Crystal record: HgCoAs2O7 (C2/c)

The starting structure is that of PdHgP2O7 (C2/c), with Pd replaced by Co, and P replaced by As.

Method
VASP relaxed the atoms and the lattice in PBE+U, with PBE PAW potentials (O, Co, As, Hg), a 520 eV cutoff, Gaussian smearing of 0.05 eV, U = 3.32 eV on Co d and 5×5×3 k-points along the computed cell's own vectors. r2SCAN was run once at that geometry, with no U, from the same starting spins. The spins are collinear and spin–orbit coupling is left out, so no moment has an orbital part. An atom's moment is the part within a sphere round it, so the atoms' moments needn't add up to the cell's. In a test, such moments on V to Ni lay typically 0.2 to 0.4 μB from measured ordered moments. In a test, a search of spin orders like the one below ended with antiparallel spins for three in four known antiferromagnets, and with parallel ones for seven in eight ferromagnets.

Computing times, on virtual CPUs of a shared Intel Xeon server
Method | k-points | Work | Runs | Total CPU time
PBE+U (VASP) | 5×5×3 | 1 cell of 22 atoms, relaxed | 5 | 17 h
r2SCAN (VASP) | 5×5×3 | 1 cell of 22 atoms, fixed geometry | 1 | 4.4 h
A total includes any relaxation, mostly from another method's geometry, and further runs for band edges, spin states, other properties or references, whose cells and meshes can differ.

The PBE+U formation energy is against the pure elements, each relaxed by the same method but with no U on Co. It includes the fitted corrections of Wang et al. (2021) that the Materials Project uses: −0.687 eV for each O and −1.638 eV for each Co. In a test on known compounds, such values lay typically 0.05 eV per atom from measured enthalpies, and over 0.18 in one case of ten. It doesn't show whether the crystal is stable against other compounds.

Structure
The crystal is monoclinic (C2/c). Its 22-atom cell in fractional coordinates:
a, b, c = 7.907, 7.907, 9.304 Å; α, β, γ = 100.59°, 100.59°, 37.15°
O 0.0596 0.7382 0.0861
O 0.2618 0.9404 0.4139
O 0.9404 0.2618 0.9139
O 0.7382 0.0596 0.5861
O 0.5788 0.4212 0.25
O 0.4212 0.5788 0.75
O 0.5966 0.7851 0.7958
O 0.2149 0.4034 0.7042
O 0.4034 0.2149 0.2042
O 0.7851 0.5966 0.2958
O 0.3264 0.8703 0.1061
O 0.1297 0.6736 0.3939
O 0.6736 0.1297 0.8939
O 0.8703 0.3264 0.6061
Co 0 0 0
Co 0 0 0.5
As 0.2722 0.5237 0.2272
As 0.4763 0.7278 0.2728
As 0.7278 0.4763 0.7728
As 0.5237 0.2722 0.7272
Hg 0.5 0 0
Hg 0 0.5 0.5

Spin moments in μB, in the same order of atoms:
PBE+U: 0.03 −0.03 0.03 −0.03 0.00 0.00 0.00 0.00 0.00 0.00 0.03 −0.03 0.03 −0.03 2.72 −2.72 0.00 0.00 0.00 0.00 0.00 0.00
r2SCAN: 0.05 −0.05 0.05 −0.05 0.00 0.00 0.00 0.00 0.00 0.00 0.05 −0.05 0.05 −0.05 2.69 −2.69 0.00 0.00 0.00 0.00 0.00 0.00

Results
Property | Method and value
Net spin moment of the 22-atom cell | PBE+U gives 0.00 μB, r2SCAN gives 0.00 μB
Formation energy | PBE+U gives −1.426 eV/atom
Volume | PBE+U gives 15.67 Å³ per atom

In PBE+U the state given has antiparallel spins that cancel, and a gap at the computed k-points. Its spins started with sizes of 4 μB on Co. The crystal was first relaxed from a start with parallel spins, and one other pattern of signs was then tried at that geometry. That lay 4 meV per atom of Co below the first state, so it was relaxed in its turn and is the one given. The first had parallel spins, with a net moment of 6.00 μB for this cell. So small a difference leaves the true order open. The relaxation kept the symmetry of the atoms and their starting spins. Any distortions of under 0.02 Å were then averaged out.